Relaxed structures: PtNi2GaAl2

In PtNi2GaAl2, every Ni atom was replaced by Co, Ru or Pd. Each began in the structure of PtNi2GaAl2, and the atoms and the lattice relaxed within its symmetry.

PtRu2GaAl2 (Cmmm), held on the lattice of PtNi2GaAl2, relaxed in PBE:
{"group": "Cmmm", "cell": {"a": 4.209, "b": 12.423, "c": 3.033}, "sites": [["Al", "4j", 0, 0.1741, 0.5], ["Ga", "2c", 0, 0.5, 0.5], ["Pt", "2a", 0, 0, 0], ["Ru", "4i", 0, 0.3376, 0]]}
